Relaxed structures: TaAs2

Biaxial strain was applied to TaAs2 in the (001) plane. Positive strain is tensile. The atoms and the rest of the lattice relaxed, so that the only stress is the imposed one.

TaAs2 (C2/m), relaxed in r2SCAN (VASP):
{"group": "C2/m", "cell": {"a": 9.37, "b": 3.42, "c": 7.803, "beta": 119.81}, "sites": [["As", "4i", 0.0946, 0.5, 0.8943], ["As", "4i", 0.1397, 0, 0.5279], ["Ta", "4i", 0.1576, 0, 0.1963]]}

TaAs2 (C2/m), relaxed in MS-B86bl (VASP):
{"group": "C2/m", "cell": {"a": 9.364, "b": 3.385, "c": 7.781, "beta": 119.75}, "sites": [["As", "4i", 0.0951, 0.5, 0.8927], ["As", "4i", 0.1403, 0, 0.5269], ["Ta", "4i", 0.1567, 0, 0.1953]]}

TaAs2 (C2/m), -2% biaxial strain in the (001) plane, relaxed in r2SCAN (VASP):
{"group": "C2/m", "cell": {"a": 9.181, "b": 3.354, "c": 7.819, "beta": 118.84}, "sites": [["As", "4i", 0.0961, 0.5, 0.8952], ["As", "4i", 0.1404, 0, 0.5279], ["Ta", "4i", 0.1569, 0, 0.1963]]}

TaAs2 (C2/m), -2% biaxial strain in the (001) plane, relaxed in PBEsol (VASP):
{"group": "C2/m", "cell": {"a": 9.159, "b": 3.306, "c": 7.777, "beta": 118.7}, "sites": [["As", "4i", 0.0963, 0.5, 0.8926], ["As", "4i", 0.1409, 0, 0.5271], ["Ta", "4i", 0.1562, 0, 0.1954]]}

TaAs2 (C2/m), -2% biaxial strain in the (001) plane, relaxed in MS-B86bl (VASP):
{"group": "C2/m", "cell": {"a": 9.173, "b": 3.319, "c": 7.801, "beta": 118.77}, "sites": [["As", "4i", 0.0967, 0.5, 0.8938], ["As", "4i", 0.1408, 0, 0.5268], ["Ta", "4i", 0.1561, 0, 0.1955]]}

TaAs2 (C2/m), -1% biaxial strain in the (001) plane, relaxed in r2SCAN (VASP):
{"group": "C2/m", "cell": {"a": 9.274, "b": 3.388, "c": 7.809, "beta": 119.34}, "sites": [["As", "4i", 0.0954, 0.5, 0.8948], ["As", "4i", 0.14, 0, 0.5279], ["Ta", "4i", 0.1573, 0, 0.1964]]}

TaAs2 (C2/m), -1% biaxial strain in the (001) plane, relaxed in PBEsol (VASP):
{"group": "C2/m", "cell": {"a": 9.252, "b": 3.339, "c": 7.761, "beta": 119.19}, "sites": [["As", "4i", 0.0954, 0.5, 0.892], ["As", "4i", 0.1406, 0, 0.5275], ["Ta", "4i", 0.1566, 0, 0.1953]]}

TaAs2 (C2/m), -1% biaxial strain in the (001) plane, relaxed in MS-B86bl (VASP):
{"group": "C2/m", "cell": {"a": 9.267, "b": 3.353, "c": 7.788, "beta": 119.26}, "sites": [["As", "4i", 0.0959, 0.5, 0.8933], ["As", "4i", 0.1406, 0, 0.5272], ["Ta", "4i", 0.1565, 0, 0.1955]]}

TaAs2 (C2/m), +1% biaxial strain in the (001) plane, relaxed in r2SCAN (VASP):
{"group": "C2/m", "cell": {"a": 9.462, "b": 3.456, "c": 7.795, "beta": 120.26}, "sites": [["As", "4i", 0.0938, 0.5, 0.8939], ["As", "4i", 0.1396, 0, 0.5281], ["Ta", "4i", 0.1579, 0, 0.1963]]}

TaAs2 (C2/m), +1% biaxial strain in the (001) plane, relaxed in PBEsol (VASP):
{"group": "C2/m", "cell": {"a": 9.439, "b": 3.407, "c": 7.746, "beta": 120.15}, "sites": [["As", "4i", 0.0938, 0.5, 0.8908], ["As", "4i", 0.1401, 0, 0.5273], ["Ta", "4i", 0.157, 0, 0.195]]}

TaAs2 (C2/m), +1% biaxial strain in the (001) plane, relaxed in MS-B86bl (VASP):
{"group": "C2/m", "cell": {"a": 9.454, "b": 3.42, "c": 7.776, "beta": 120.2}, "sites": [["As", "4i", 0.0943, 0.5, 0.8922], ["As", "4i", 0.1401, 0, 0.527], ["Ta", "4i", 0.1569, 0, 0.1952]]}

TaAs2 (C2/m), +2% biaxial strain in the (001) plane, relaxed in r2SCAN (VASP):
{"group": "C2/m", "cell": {"a": 9.555, "b": 3.49, "c": 7.794, "beta": 120.75}, "sites": [["As", "4i", 0.0932, 0.5, 0.8937], ["As", "4i", 0.1393, 0, 0.5282], ["Ta", "4i", 0.158, 0, 0.1963]]}

TaAs2 (C2/m), +2% biaxial strain in the (001) plane, relaxed in PBEsol (VASP):
{"group": "C2/m", "cell": {"a": 9.533, "b": 3.441, "c": 7.743, "beta": 120.66}, "sites": [["As", "4i", 0.0931, 0.5, 0.8904], ["As", "4i", 0.1399, 0, 0.5276], ["Ta", "4i", 0.1573, 0, 0.1951]]}

TaAs2 (C2/m), +2% biaxial strain in the (001) plane, relaxed in MS-B86bl (VASP):
{"group": "C2/m", "cell": {"a": 9.548, "b": 3.454, "c": 7.773, "beta": 120.7}, "sites": [["As", "4i", 0.0936, 0.5, 0.8918], ["As", "4i", 0.1399, 0, 0.5272], ["Ta", "4i", 0.1571, 0, 0.1952]]}

TaAs2 (C2/m), +2% biaxial strain in the (001) plane, other dimensions held, relaxed in r2SCAN (VASP):
{"group": "C2/m", "cell": {"a": 9.555, "b": 3.49, "c": 7.839, "beta": 120.29}, "sites": [["As", "4i", 0.0937, 0.5, 0.8949], ["As", "4i", 0.14, 0, 0.5287], ["Ta", "4i", 0.1576, 0, 0.1963]]}

TaAs2 (C2/m), +2% biaxial strain in the (001) plane, other dimensions held, relaxed in PBEsol (VASP):
{"group": "C2/m", "cell": {"a": 9.533, "b": 3.441, "c": 7.791, "beta": 120.18}, "sites": [["As", "4i", 0.0937, 0.5, 0.8919], ["As", "4i", 0.1406, 0, 0.5279], ["Ta", "4i", 0.1568, 0, 0.1951]]}

TaAs2 (C2/m), +2% biaxial strain in the (001) plane, other dimensions held, relaxed in MS-B86bl (VASP):
{"group": "C2/m", "cell": {"a": 9.548, "b": 3.454, "c": 7.817, "beta": 120.22}, "sites": [["As", "4i", 0.0942, 0.5, 0.8933], ["As", "4i", 0.1405, 0, 0.5275], ["Ta", "4i", 0.1567, 0, 0.1952]]}
